Relaxed structures: Ta3B2

The outermost plane of Ta on both faces of a (100) film of Ta3B2 was replaced by V, Nb or Mo. The film has 15 atoms in its cell. They relaxed, at the in-plane lattice that an earlier step gave it.

A (100) film of Ta3B2, about 9 Å thick, relaxed in PBE (GPAW):
15
Lattice="6.2059 0 0 0 3.2996 0 0 0 21.3999" pbc="T T F"
Ta 4.058 1.65 6.665
B 2.556 0 7.145
Ta 0.048 0 7.456
B 3.882 0 8.345
Ta 1.968 1.65 8.732
Ta 5.14 1.65 9.583
B 0.656 0 10.025
Ta 3.103 0 10.7
B 5.55 0 11.375
Ta 1.066 1.65 11.817
Ta 4.238 1.65 12.668
B 2.324 0 13.055
Ta 6.158 0 13.944
B 3.65 0 14.255
Ta 2.148 1.65 14.735

A (100) film of Ta3B2, about 9 Å thick, relaxed in LDA (SIESTA):
15
Lattice="6.2059 0 0 0 3.2996 0 0 0 21.3999" pbc="T T F"
Ta 4.108 1.65 6.786
B 2.605 0 7.21
Ta 0.077 0 7.555
B 3.915 0 8.417
Ta 1.98 1.65 8.769
Ta 5.147 1.65 9.62
B 0.653 0 10.016
Ta 3.103 0 10.7
B 5.552 0 11.384
Ta 1.059 1.65 11.78
Ta 4.226 1.65 12.631
B 2.291 0 12.982
Ta 6.129 0 13.845
B 3.601 0 14.189
Ta 2.098 1.65 14.613

A (100) film of Ta3B2, about 9 Å thick, with V for the outermost Ta, relaxed in PBE (GPAW):
15
Lattice="6.2059 0 0 0 3.2996 0 0 0 21.0709" pbc="T T F"
V 4.057 1.65 6.649
B 2.633 0 6.979
Ta 0.006 0 7.294
B 3.893 0 8.194
Ta 1.975 1.65 8.545
Ta 5.139 1.65 9.431
B 0.66 0 9.85
Ta 3.103 0 10.535
B 5.546 0 11.221
Ta 1.067 1.65 11.64
Ta 4.231 1.65 12.526
B 2.313 0 12.877
Ta 6.2 0 13.777
B 3.573 0 14.092
V 2.149 1.65 14.422

A (100) film of Ta3B2, about 9 Å thick, with V for the outermost Ta, relaxed in LDA (SIESTA):
15
Lattice="6.2059 0 0 0 3.2996 0 0 0 21.0709" pbc="T T F"
V 4.101 1.65 6.765
B 2.673 0 7.053
Ta 0.029 0 7.398
B 3.926 0 8.267
Ta 1.991 1.65 8.583
Ta 5.145 1.65 9.469
B 0.657 0 9.84
Ta 3.103 0 10.535
B 5.549 0 11.231
Ta 1.06 1.65 11.602
Ta 4.215 1.65 12.488
B 2.28 0 12.804
Ta 6.177 0 13.673
B 3.533 0 14.018
V 2.105 1.65 14.306

A (100) film of Ta3B2, about 9 Å thick, with Nb for the outermost Ta, relaxed in PBE (GPAW):
15
Lattice="6.2059 0 0 0 3.2996 0 0 0 21.0709" pbc="T T F"
Nb 4.051 1.65 6.492
B 2.557 0 6.986
Ta 0.044 0 7.297
B 3.881 0 8.175
Ta 1.967 1.65 8.569
Ta 5.139 1.65 9.421
B 0.655 0 9.858
Ta 3.103 0 10.535
B 5.551 0 11.213
Ta 1.067 1.65 11.65
Ta 4.239 1.65 12.502
B 2.325 0 12.896
Ta 6.162 0 13.774
B 3.649 0 14.085
Nb 2.155 1.65 14.579

A (100) film of Ta3B2, about 9 Å thick, with Nb for the outermost Ta, relaxed in LDA (SIESTA):
15
Lattice="6.2059 0 0 0 3.2996 0 0 0 21.0709" pbc="T T F"
Nb 4.106 1.65 6.601
B 2.595 0 7.054
Ta 0.075 0 7.398
B 3.909 0 8.249
Ta 1.979 1.65 8.606
Ta 5.146 1.65 9.458
B 0.652 0 9.85
Ta 3.103 0 10.535
B 5.554 0 11.221
Ta 1.06 1.65 11.613
Ta 4.227 1.65 12.465
B 2.297 0 12.822
Ta 6.131 0 13.673
B 3.611 0 14.017
Nb 2.1 1.65 14.47

A (100) film of Ta3B2, about 9 Å thick, with Mo for the outermost Ta, relaxed in PBE (GPAW):
15
Lattice="6.2059 0 0 0 3.2996 0 0 0 21.0709" pbc="T T F"
Mo 4.074 1.65 6.61
B 2.585 0 6.986
Ta 6.196 0 7.291
B 3.866 0 8.21
Ta 1.976 1.65 8.556
Ta 5.139 1.65 9.423
B 0.666 0 9.852
Ta 3.103 0 10.535
B 5.54 0 11.219
Ta 1.067 1.65 11.648
Ta 4.23 1.65 12.515
B 2.339 0 12.861
Ta 0.01 0 13.78
B 3.62 0 14.085
Mo 2.132 1.65 14.461

A (100) film of Ta3B2, about 9 Å thick, with Mo for the outermost Ta, relaxed in LDA (SIESTA):
15
Lattice="6.2059 0 0 0 3.2996 0 0 0 21.0709" pbc="T T F"
Mo 4.127 1.65 6.72
B 2.627 0 7.051
Ta 0.019 0 7.391
B 3.894 0 8.282
Ta 1.992 1.65 8.589
Ta 5.144 1.65 9.462
B 0.665 0 9.842
Ta 3.103 0 10.535
B 5.541 0 11.229
Ta 1.062 1.65 11.609
Ta 4.214 1.65 12.482
B 2.312 0 12.789
Ta 6.187 0 13.68
B 3.579 0 14.02
Mo 2.079 1.65 14.351
